Relaxed structures: ZrTi3Te8

In a sheet of ZrTi3Te8, one Te atom in 24 (next to 3 Ti) was replaced by As, I or Bi. All runs used one cell of 36 atoms, in which the atoms and the in-plane lattice relaxed.

A sheet of ZrTi3Te8, relaxed in PBEsol (our DFT code):
36
Lattice="-11.2382 6.4884 0 0 -12.9767 0 0 0 16.5449" pbc="T T F"
Te -3.746 -8.723 6.51
Te -9.303 -5.371 6.51
Te -5.681 -5.371 6.51
Te -1.811 -5.371 6.51
Te -7.492 -2.234 6.51
Te 0 -2.234 6.51
Te -9.427 1.117 6.51
Te -5.557 1.117 6.51
Te -1.935 1.117 6.51
Te 0 -8.651 6.577
Te -3.746 -2.163 6.577
Te -7.492 4.326 6.577
Ti -1.873 -9.733 8.272
Ti -7.492 -6.488 8.272
Zr -3.746 -6.488 8.272
Ti 0 -6.488 8.272
Ti -9.365 -3.244 8.272
Ti -5.619 -3.244 8.272
Ti -1.873 -3.244 8.272
Zr -7.492 0 8.272
Ti -3.746 0 8.272
Zr 0 0 8.272
Ti -9.365 3.244 8.272
Ti -5.619 3.244 8.272
Te 0 -10.742 10.035
Te -5.681 -7.606 10.035
Te -1.811 -7.606 10.035
Te -7.492 -4.326 9.968
Te -3.746 -4.254 10.035
Te 0 -4.326 9.968
Te -9.427 -1.117 10.035
Te -5.557 -1.117 10.035
Te -1.935 -1.117 10.035
Te -7.492 2.234 10.035
Te -3.746 2.163 9.968
Te -9.303 5.371 10.035

A sheet of ZrTi3Te8, relaxed in HISS (our DFT code):
36
Lattice="-11.4201 6.5934 0 0 -13.1868 0 0 0 16.5449" pbc="T T F"
Te -3.807 -8.871 6.544
Te -9.448 -5.455 6.544
Te -5.779 -5.455 6.544
Te -1.835 -5.455 6.544
Te -7.613 -2.277 6.544
Te 0 -2.277 6.544
Te -9.585 1.139 6.544
Te -5.641 1.139 6.544
Te -1.972 1.139 6.544
Te 0 -8.791 6.608
Te -3.807 -2.198 6.608
Te -7.613 4.396 6.608
Ti -1.903 -9.89 8.272
Ti -7.613 -6.593 8.272
Zr -3.807 -6.593 8.272
Ti 0 -6.593 8.272
Ti -9.517 -3.297 8.272
Ti -5.71 -3.297 8.272
Ti -1.903 -3.297 8.272
Zr -7.613 0 8.272
Ti -3.807 0 8.272
Zr 0 0 8.272
Ti -9.517 3.297 8.272
Ti -5.71 3.297 8.272
Te -7.613 -4.396 9.937
Te 0 -4.396 9.937
Te -3.807 2.198 9.937
Te 0 -10.91 10.001
Te -5.779 -7.732 10.001
Te -1.835 -7.732 10.001
Te -3.807 -4.316 10.001
Te -9.585 -1.139 10.001
Te -5.641 -1.139 10.001
Te -1.972 -1.139 10.001
Te -7.613 2.277 10.001
Te -9.448 5.455 10.001

A sheet of ZrTi3Te8, relaxed in HSE06 (VASP):
36
Lattice="-11.3985 6.5809 0 0 -13.1618 0 0 0 16.5449" pbc="T T F"
Te -3.799 -8.851 6.529
Te -9.433 -5.446 6.529
Te -5.765 -5.446 6.529
Te -1.834 -5.446 6.529
Te -7.599 -2.27 6.529
Te 0 -2.27 6.529
Te -9.565 1.135 6.529
Te -5.633 1.135 6.529
Te -1.966 1.135 6.529
Te 0 -8.775 6.596
Te -3.799 -2.194 6.596
Te -7.599 4.387 6.596
Ti -1.9 -9.871 8.272
Ti -7.599 -6.581 8.272
Zr -3.799 -6.581 8.272
Ti 0 -6.581 8.272
Ti -9.499 -3.29 8.272
Ti -5.699 -3.29 8.272
Ti -1.9 -3.29 8.272
Zr -7.599 0 8.272
Ti -3.799 0 8.272
Zr 0 0 8.272
Ti -9.499 3.29 8.272
Ti -5.699 3.29 8.272
Te -7.599 -4.387 9.949
Te 0 -4.387 9.949
Te -3.799 2.194 9.949
Te 0 -10.892 10.016
Te -5.765 -7.716 10.016
Te -1.834 -7.716 10.016
Te -3.799 -4.311 10.016
Te -9.565 -1.135 10.016
Te -5.633 -1.135 10.016
Te -1.966 -1.135 10.016
Te -7.599 2.27 10.016
Te -9.433 5.446 10.016

As substituting for Te (next to 3 Ti) in a sheet of ZrTi3Te8, 1 in 24, relaxed in r2SCAN (our DFT code):
36
Lattice="-11.5574 6.6727 0 0 -13.3453 0 0 0 16.5449" pbc="T T F"
Te -1.969 -12.177 6.535
Te -3.825 -8.962 6.535
Te -1.856 -5.552 6.535
Te -9.589 -5.504 6.535
Te -5.852 -5.518 6.537
Te -7.733 -2.289 6.535
Te 0 -2.309 6.537
Te -9.701 1.121 6.535
Te -5.705 1.155 6.537
Te -3.852 -2.224 6.605
Te -7.705 4.448 6.605
As 0 -8.897 6.887
Ti -1.823 -9.949 8.238
Ti 0 -6.792 8.238
Ti -9.734 -3.277 8.238
Zr 0 -13.343 8.264
Ti -5.753 -10.004 8.262
Ti -7.722 -6.653 8.262
Zr -3.851 -6.674 8.264
Ti -1.917 -3.361 8.262
Ti -5.804 -3.332 8.262
Zr -7.707 -0.001 8.264
Ti -3.836 0.02 8.262
Ti -9.64 3.312 8.262
Te -3.829 -11.108 9.929
Te 0 -4.475 9.929
Te -7.728 -4.435 9.929
Te 0 -11.072 10.032
Te -5.847 -7.819 9.988
Te -1.884 -7.809 10.032
Te -3.857 -4.373 9.988
Te -1.99 -1.154 9.988
Te -9.674 -1.137 10.032
Te -5.711 -1.146 9.988
Te -7.7 2.3 9.988
Te -9.568 5.519 9.988

As substituting for Te (next to 3 Ti) in a sheet of ZrTi3Te8, 1 in 24, relaxed in PBEsol (our DFT code):
36
Lattice="-11.1716 6.4499 0 0 -12.8999 0 0 0 16.5449" pbc="T T F"
Te -1.911 -11.772 6.491
Te -3.702 -8.669 6.491
Te -1.791 -5.359 6.491
Te -9.261 -5.322 6.491
Te -5.648 -5.339 6.49
Te -7.469 -2.219 6.491
Te 0 -2.222 6.49
Te -9.38 1.091 6.491
Te -5.523 1.111 6.49
Te -3.724 -2.15 6.565
Te -7.448 4.3 6.565
As 0 -8.6 6.831
Zr 0 -12.887 8.268
Ti -5.553 -9.668 8.255
Ti -1.759 -9.615 8.256
Ti 0 -6.569 8.256
Zr -3.713 -6.456 8.268
Ti -7.47 -6.425 8.255
Ti -1.852 -3.257 8.255
Ti -9.413 -3.166 8.256
Ti -5.619 -3.218 8.255
Zr -7.459 -0.006 8.268
Ti -3.701 0.025 8.255
Ti -9.32 3.193 8.255
Te -3.704 -10.738 9.964
Te -5.665 -7.553 10.031
Te -7.468 -4.288 9.964
Te 0 -4.323 9.964
Te -3.74 -4.217 10.031
Te -5.506 -1.103 10.031
Te -1.926 -1.13 10.031
Te -7.432 2.233 10.031
Te -9.246 5.32 10.031
Te 0 -10.713 10.086
Te -1.83 -7.544 10.086
Te -9.342 -1.094 10.086

As substituting for Te (next to 3 Ti) in a sheet of ZrTi3Te8, 1 in 24, relaxed in r2SCAN+rVV10 (our DFT code):
36
Lattice="-11.4815 6.6288 0 0 -13.2577 0 0 0 16.5449" pbc="T T F"
Te -1.956 -12.097 6.529
Te -3.8 -8.903 6.529
Te -9.525 -5.468 6.529
Te -5.814 -5.482 6.532
Te -1.844 -5.515 6.529
Te -7.681 -2.275 6.529
Te 0 -2.294 6.532
Te -9.638 1.114 6.529
Te -5.668 1.147 6.532
Te -3.827 -2.21 6.599
Te -7.654 4.419 6.599
As 0 -8.838 6.874
Ti -1.813 -9.885 8.239
Ti 0 -6.745 8.239
Ti -9.669 -3.256 8.239
Zr 0 -13.255 8.264
Ti -5.715 -9.938 8.262
Ti -7.672 -6.609 8.262
Zr -3.825 -6.63 8.264
Ti -5.767 -3.309 8.262
Ti -1.905 -3.34 8.262
Zr -7.656 -0.001 8.264
Ti -3.809 0.02 8.262
Ti -9.576 3.289 8.262
Te -3.803 -11.034 9.935
Te -7.679 -4.405 9.935
Te 0 -4.448 9.935
Te 0 -10.999 10.038
Te -5.809 -7.766 9.994
Te -1.871 -7.758 10.038
Te -3.833 -4.344 9.994
Te -9.61 -1.129 10.038
Te -5.673 -1.138 9.994
Te -1.976 -1.147 9.994
Te -7.649 2.285 9.994
Te -9.506 5.482 9.994

As substituting for Te (next to 3 Ti) in a sheet of ZrTi3Te8, 1 in 24, relaxed in HSE06 (VASP):
36
Lattice="-11.3978 6.5805 0 0 -13.161 0 0 0 16.5449" pbc="T T F"
Te -1.943 -12.004 6.528
Te -3.769 -8.842 6.528
Te -1.826 -5.476 6.528
Te -9.455 -5.424 6.528
Te -5.779 -5.438 6.53
Te -7.629 -2.261 6.528
Te 0 -2.285 6.53
Te -9.572 1.104 6.528
Te -5.619 1.143 6.53
Te -3.799 -2.194 6.598
Te -7.599 4.387 6.598
As 0 -8.774 6.859
Ti -1.798 -9.812 8.246
Ti 0 -6.698 8.246
Ti -9.6 -3.232 8.246
Ti -5.672 -9.863 8.261
Ti -7.619 -6.561 8.261
Zr -3.799 -6.58 8.263
Ti -5.726 -3.282 8.261
Ti -1.893 -3.318 8.261
Zr -7.598 0 8.263
Ti -3.779 0.019 8.261
Zr 0 0 8.263
Ti -9.505 3.263 8.261
Te -3.773 -10.953 9.936
Te -7.624 -4.372 9.936
Te 0 -4.417 9.936
Te 0 -10.916 10.042
Te -5.77 -7.71 9.995
Te -1.855 -7.703 10.042
Te -3.806 -4.309 9.995
Te -9.543 -1.122 10.042
Te -5.628 -1.129 9.995
Te -1.963 -1.142 9.995
Te -7.592 2.271 9.995
Te -9.434 5.439 9.995

I substituting for Te (next to 3 Ti) in a sheet of ZrTi3Te8, 1 in 24, spin-polarized, relaxed in r2SCAN (our DFT code):
36
Lattice="-11.5618 6.6752 0 0 -13.3504 0 0 0 16.5449" pbc="T T F"
Te -3.88 -8.987 6.539
Te -9.546 -5.542 6.539
Te -5.821 -5.54 6.531
Te -1.865 -5.497 6.539
Te -7.682 -2.312 6.539
Te 0 -2.271 6.531
Te -5.741 1.136 6.531
Te -2.015 1.133 6.539
Te -9.697 1.179 6.539
I 0 -8.9 6.592
Te -3.854 -2.225 6.574
Te -7.708 4.45 6.574
Zr 0 -13.335 8.276
Ti -2.046 -10.082 8.299
Ti -7.681 -6.7 8.269
Zr -3.841 -6.683 8.276
Ti 0 -6.538 8.299
Ti -9.516 -3.406 8.299
Ti -5.746 -3.348 8.269
Ti -1.935 -3.302 8.269
Zr -7.721 -0.008 8.276
Ti -3.88 -0.025 8.269
Ti -5.816 3.327 8.269
Ti -9.626 3.373 8.269
Te 0 -11.032 9.973
Te -9.572 -7.818 10.012
Te -5.839 -7.827 10.012
Te -1.846 -7.834 9.973
Te -7.675 -4.469 9.971
Te -3.849 -4.381 10.012
Te 0 -4.412 9.971
Te -9.716 -1.159 9.973
Te -5.723 -1.152 10.012
Te -1.99 -1.143 10.012
Te -3.887 2.206 9.971
Te -7.713 2.295 10.012

I substituting for Te (next to 3 Ti) in a sheet of ZrTi3Te8, 1 in 24, spin-polarized, relaxed in PBEsol (our DFT code):
36
Lattice="-11.2391 6.4889 0 0 -12.9778 0 0 0 16.5449" pbc="T T F"
Te -3.776 -8.738 6.509
Te -9.276 -5.39 6.509
Te -5.656 -5.386 6.502
Te -1.813 -5.339 6.509
Te -7.463 -2.249 6.509
Te 0 -2.205 6.502
Te -5.583 1.102 6.502
Te -1.963 1.099 6.509
Te -9.426 1.15 6.509
I 0 -8.652 6.604
Te -3.746 -2.163 6.55
Te -7.493 4.326 6.55
Zr 0 -12.96 8.274
Ti -1.984 -9.797 8.289
Ti -7.462 -6.51 8.271
Zr -3.731 -6.498 8.274
Ti 0 -6.361 8.289
Ti -9.256 -3.308 8.289
Ti -5.586 -3.261 8.271
Ti -1.876 -3.207 8.271
Zr -7.508 -0.009 8.274
Ti -3.777 -0.021 8.271
Ti -5.653 3.228 8.271
Ti -9.363 3.282 8.271
Te 0 -10.72 10.001
Te -9.302 -7.595 10.039
Te -5.673 -7.613 10.039
Te -1.791 -7.618 10.001
Te -7.456 -4.347 9.996
Te -3.736 -4.258 10.039
Te 0 -4.284 9.996
Te -9.449 -1.129 10.001
Te -5.566 -1.124 10.039
Te -1.937 -1.106 10.039
Te -3.783 2.142 9.996
Te -7.503 2.231 10.039

I substituting for Te (next to 3 Ti) in a sheet of ZrTi3Te8, 1 in 24, spin-polarized, relaxed in r2SCAN+rVV10 (our DFT code):
36
Lattice="-11.482 6.6292 0 0 -13.2583 0 0 0 16.5449" pbc="T T F"
Te -3.853 -8.925 6.532
Te -9.481 -5.503 6.532
Te -5.781 -5.501 6.524
Te -1.852 -5.459 6.532
Te -7.629 -2.296 6.532
Te 0 -2.256 6.524
Te -5.701 1.128 6.524
Te -2.001 1.126 6.532
Te -9.63 1.17 6.532
I 0 -8.839 6.593
Te -3.827 -2.21 6.569
Te -7.655 4.419 6.569
Zr 0 -13.243 8.275
Ti -2.028 -10.01 8.297
Ti -7.629 -6.653 8.269
Zr -3.814 -6.637 8.275
Ti 0 -6.497 8.297
Ti -9.454 -3.38 8.297
Ti -5.708 -3.325 8.269
Ti -1.921 -3.28 8.269
Zr -7.668 -0.008 8.275
Ti -3.853 -0.023 8.269
Ti -9.561 3.349 8.269
Ti -5.774 3.304 8.269
Te 0 -10.956 9.981
Te -9.506 -7.764 10.018
Te -5.798 -7.773 10.018
Te -1.833 -7.78 9.981
Te -7.622 -4.438 9.977
Te -3.822 -4.351 10.018
Te 0 -4.382 9.977
Te -9.649 -1.151 9.981
Te -5.684 -1.144 10.018
Te -1.976 -1.134 10.018
Te -3.86 2.191 9.977
Te -7.66 2.279 10.018

Bi substituting for Te (next to 3 Ti) in a sheet of ZrTi3Te8, 1 in 24, relaxed in r2SCAN (our DFT code):
36
Lattice="-11.5751 6.6829 0 0 -13.3657 0 0 0 16.5449" pbc="T T F"
Bi 0 -8.91 6.442
Te -1.967 -12.19 6.544
Te -3.824 -8.974 6.544
Te -1.857 -5.567 6.544
Te -9.608 -5.507 6.544
Te -5.859 -5.528 6.546
Te -7.752 -2.291 6.544
Te 0 -2.311 6.546
Te -9.718 1.116 6.544
Te -5.716 1.155 6.546
Te -3.858 -2.228 6.602
Te -7.717 4.455 6.602
Ti -5.77 -10.017 8.268
Ti -1.908 -10.012 8.316
Ti -7.732 -6.671 8.268
Zr -3.862 -6.681 8.272
Ti 0 -6.707 8.316
Ti -1.927 -3.36 8.268
Ti -9.667 -3.329 8.316
Ti -5.805 -3.334 8.268
Zr -7.713 0.002 8.272
Ti -3.843 0.012 8.268
Zr 0 -0.004 8.272
Ti -9.648 3.323 8.268
Te 0 -11.082 10.03
Te -5.856 -7.832 9.992
Te -1.88 -7.825 10.03
Te -7.712 -4.458 9.95
Te -3.862 -4.378 9.992
Te 0 -4.45 9.95
Te -1.994 -1.156 9.992
Te -9.695 -1.142 10.03
Te -5.719 -1.149 9.992
Te -3.863 2.225 9.95
Te -7.713 2.305 9.992
Te -9.581 5.527 9.992

Bi substituting for Te (next to 3 Ti) in a sheet of ZrTi3Te8, 1 in 24, relaxed in PBEsol (our DFT code):
36
Lattice="-11.151 6.4381 0 0 -12.8761 0 0 0 16.5449" pbc="T T F"
Bi 0 -8.584 6.378
Te -1.885 -11.715 6.497
Te -3.653 -8.651 6.497
Te -1.769 -5.387 6.497
Te -9.266 -5.276 6.497
Te -5.645 -5.325 6.485
Te -7.498 -2.213 6.497
Te 0 -2.227 6.485
Te -3.717 -2.146 6.52
Te -9.382 1.051 6.497
Te -5.506 1.113 6.485
Te -7.434 4.292 6.52
Ti -7.43 -6.45 8.259
Zr -3.724 -6.434 8.274
Ti -5.563 -3.216 8.259
Ti -1.867 -3.21 8.259
Zr -7.428 0.004 8.274
Ti -3.721 -0.012 8.259
Zr 0 -0.008 8.274
Ti -9.284 3.228 8.259
Ti -5.588 3.222 8.259
Ti -1.889 -9.675 8.354
Ti 0 -6.402 8.354
Ti -9.262 -3.237 8.354
Te -5.648 -7.544 10.042
Te -7.416 -4.302 10.007
Te 0 -4.272 10.007
Te -3.725 -4.213 10.042
Te -5.503 -1.106 10.042
Te -1.923 -1.12 10.042
Te -3.735 2.136 10.007
Te -7.426 2.225 10.042
Te -9.228 5.318 10.042
Te 0 -10.677 10.081
Te -1.812 -7.538 10.081
Te -9.339 -1.1 10.081

Bi substituting for Te (next to 3 Ti) in a sheet of ZrTi3Te8, 1 in 24, relaxed in r2SCAN+rVV10 (our DFT code):
36
Lattice="-11.4989 6.6389 0 0 -13.2777 0 0 0 16.5449" pbc="T T F"
Bi 0 -8.852 6.44
Te -1.954 -12.11 6.538
Te -3.798 -8.915 6.538
Te -9.545 -5.471 6.538
Te -5.82 -5.492 6.54
Te -1.844 -5.531 6.538
Te -7.7 -2.276 6.538
Te 0 -2.295 6.54
Te -9.654 1.108 6.538
Te -5.679 1.147 6.54
Te -3.833 -2.213 6.595
Te -7.666 4.426 6.595
Ti -5.733 -9.951 8.267
Ti -1.898 -9.948 8.316
Ti 0 -6.66 8.316
Ti -7.68 -6.628 8.267
Zr -3.836 -6.637 8.272
Ti -9.601 -3.309 8.316
Ti -5.766 -3.312 8.267
Ti -1.914 -3.337 8.267
Zr -7.663 0.002 8.272
Ti -3.819 0.011 8.267
Zr 0 -0.003 8.272
Ti -9.585 3.302 8.267
Te 0 -11.008 10.036
Te -5.818 -7.78 9.998
Te -1.868 -7.774 10.036
Te -7.661 -4.429 9.956
Te 0 -4.42 9.956
Te -3.837 -4.349 9.998
Te -9.631 -1.135 10.036
Te -5.68 -1.141 9.998
Te -1.981 -1.149 9.998
Te -3.838 2.21 9.956
Te -7.661 2.29 9.998
Te -9.518 5.49 9.998

Bi substituting for Te (next to 3 Ti) in a sheet of ZrTi3Te8, 1 in 24, relaxed in HSE06 (VASP):
36
Lattice="-11.4303 6.5993 0 0 -13.1986 0 0 0 16.5449" pbc="T T F"
Bi 0 -8.799 6.425
Te -1.945 -12.033 6.54
Te -3.773 -8.867 6.54
Te -5.79 -5.456 6.54
Te -1.828 -5.497 6.54
Te -9.485 -5.434 6.54
Te -7.657 -2.267 6.54
Te 0 -2.286 6.54
Te -9.602 1.102 6.54
Te -5.641 1.143 6.54
Te -3.81 -2.2 6.594
Te -7.62 4.4 6.594
Ti -5.703 -9.893 8.268
Ti -1.892 -9.891 8.319
Ti -7.631 -6.592 8.268
Zr -3.814 -6.597 8.271
Ti 0 -6.614 8.319
Ti -9.538 -3.292 8.319
Ti -5.727 -3.294 8.268
Ti -1.904 -3.313 8.268
Zr -7.617 0.002 8.271
Ti -3.799 0.008 8.268
Zr 0 -0.004 8.271
Ti -9.526 3.286 8.268
Te 0 -10.938 10.035
Te -5.786 -7.735 9.998
Te -1.852 -7.73 10.035
Te -7.614 -4.403 9.955
Te 0 -4.392 9.955
Te -3.814 -4.32 9.998
Te -9.578 -1.13 10.035
Te -5.644 -1.136 9.998
Te -1.972 -1.143 9.998
Te -3.816 2.196 9.955
Te -7.616 2.28 9.998
Te -9.458 5.456 9.998
